Relaxed structures: Pb2HfTiO6

The amount of F in Pb2HfTiO6 was varied, by putting it in place of one O atom (site 5 of 5) in cells of 20 and 10 atoms. In each cell the atoms and the lattice relaxed.

F substituting for O (site 5 of 5) in Pb2HfTiO6 (Pmm2), 8.33% F, spin-polarized, relaxed in PBEsol (GPAW):
20
Lattice="0 -4.0599 4.1591 0 4.0599 4.1591 -7.9993 0 0" pbc="T T T"
O -5.918 0 0.081
O -2.081 0 0.081
Hf 0 0 0.387
Ti -4 0 0.48
O -4 0 2.324
O 0 0 2.368
Pb -5.96 -2.06 2.753
Pb -2.039 -2.06 2.753
Pb -5.96 2.06 2.753
Pb -2.039 2.06 2.753
O -4 -2.054 4.314
O 0 -2.033 4.264
O -5.934 0 4.298
Ti -4 0 4.295
O -2.065 0 4.298
O 0 2.033 4.264
O -4 2.054 4.314
Hf 0 0 4.539
F -4 0 6.369
O 0 0 6.529
